Zn3STe2 (I212121)

Zn3STe2 was derived from Zn3STe2 (C222; itself made from ZnTe by substitution) by rearranging the S and Te atoms into a pattern of space group I212121.

Structure relaxed by HSE06 in the program VASP. Relaxed separately: r2SCAN (VASP) and the machine-learned potential PET-OMat-S.

Computing times, on virtual CPUs of a shared Intel Xeon server
Method | k-points | One run
HSE06 (VASP) | 3×3×3 | 16 min on 16 CPUs
r2SCAN (VASP) | 8×8×8 | 4.7 min on 16 CPUs
PET-OMat-S | n/a | under 1 s on 1 CPU
One run is the wall time to compute the 12-atom cell from scratch, at fixed geometry with those k-points, plus any analysis of its bands, orbitals and charges, which differs between methods. Semilocal runs correct the energies, forces and stresses of HSE06 (VASP) for a coarse k-mesh, and a single run's time leaves them out.

Spin-orbit coupling is left out of the properties listed below, though the crystal holds Te. The formation energy's elemental references include the S8 molecule. The HSE06 k-mesh is coarse, which can put its gap about 0.1 eV off.

The crystal is orthorhombic (I212121). Its primitive cell in extended XYZ format, in Å:
12
Lattice="-2.1231 -3.517 0 -6.1844 3.7333 0 4.1537 -0.1082 -9.4167" pbc="T T T"
Te -3.127 1.809 -4.708
Te -1.027 -1.701 -4.708
Te 1.015 -1.813 -7.903
Te -2.077 0.054 -1.514
Zn -3.138 -1.704 -3.154
Zn -5.169 1.921 -2.922
Zn -7.074 1.871 0
Zn -3.264 1.97 0
Zn 2.077 -0.054 -6.263
Zn -2.077 0.054 -6.495
S -1.015 1.813 -7.908
S -6.231 0.162 -1.509

At 0 K, PET-OMat-S finds no imaginary vibration in a supercell of 24 atoms. In HSE06 another ordering, of space group P1, lies 13 meV/atom lower.

Property | HSE06 | r2SCAN | PET-OMat-S
Band gap (eV) | 0.66 | 0.34 | n/a
Formation energy (eV/atom) | −0.491 | −0.473 | −0.388
Volume per atom (Å³) | 23.29 | 23.11 | 23.69
Bulk modulus (GPa) | n/a | n/a | 53

In HSE06 the gap is indirect; the conduction edge is mainly Zn s and S s. Local-orbital LDA in the program GPAW disagrees on the band gap, giving 0.00 eV. PBEsol in the program VASP disagrees on the band gap, giving 0.00 eV. The force field Stillinger-Weber has no result, as it relaxes the crystal to another structure.